K2ThI6 (P-31m)

The starting structure is a calculated one, made by putting other elements into a structure from the Materials Project or the Crystallography Open Database and relaxing it with the learned potential PET-OMat.

Method
Structure relaxed by r2SCAN+D3(BJ) in our DFT code. Relaxed separately: the hybrid HSE06+D3(BJ) (our DFT code).

Computing times, on virtual CPUs of a shared AMD EPYC server
Method | k-points | One run
r2SCAN+D3(BJ) (our DFT code) | 3×3×4 | 54 s on 1 CPU
LAK (VASP) | 3×3×4 | not given
MS-B86bl (VASP) | 3×3×4 | not given
RS-DDH (VASP) | 2×2×2 | not given
HSE06+D3(BJ) (our DFT code) | 2×2×3 | 60 s on 1 CPU
One run is the wall time to compute the 9-atom cell from scratch, at fixed geometry with those k-points, plus any analysis of its bands, orbitals and charges, which differs between methods. One run of RS-DDH (VASP) leaves out the run for its permittivity. Semilocal runs correct the energies, forces and stresses of HSE06+D3(BJ) (our DFT code) for a coarse k-mesh, and a single run's time leaves them out.

Spin-orbit coupling is left out of the properties listed below, though the crystal holds I and Th. The formation energy's elemental references include the I2 molecule. HSE06+D3(BJ) (our DFT code): In tests on layered crystals, this functional made a layer's own lattice about 1% too small, and put the layers about 3% too close. The HSE06+D3(BJ) k-mesh is coarse, which can put its gap about 0.05 eV off.

Structure
The crystal is trigonal (P-31m). Its primitive cell in JSON:
{"lattice_angstrom": [[8.4515, 0.0, 0.0], [-4.2257, 7.3192, 0.0], [0.0, 0.0, 7.0758]], "species": ["K", "K", "I", "I", "I", "I", "I", "I", "Th"], "fractional": [[0.3333, 0.6667, 0.0], [0.6667, 0.3333, 0.0], [0.2967, 0.0, 0.2543], [0.7033, 0.0, 0.7457], [0.0, 0.2967, 0.2543], [0.0, 0.7033, 0.7457], [0.7033, 0.7033, 0.2543], [0.2967, 0.2967, 0.7457], [0.0, 0.0, 0.0]]}

Properties
Property | Method and value
Band gap (eV) | r2SCAN+D3(BJ) gives 3.58, HSE06+D3(BJ) gives 4.13
Formation energy (eV/atom) | r2SCAN+D3(BJ) gives −1.796
Volume per atom (Å³) | r2SCAN+D3(BJ) gives 48.63, HSE06+D3(BJ) gives 44.91
Bulk modulus (GPa) | HSE06+D3(BJ) gives 10

In r2SCAN+D3(BJ) the gap is nearly direct; the valence edge is mainly I p; the conduction edge is mainly Th f. The hybrid RS-DDH in the program VASP disagrees on the band gap, giving 5.38 eV.

Stability
At 0 K, r2SCAN+D3(BJ) finds a vibration that is very soft or unstable.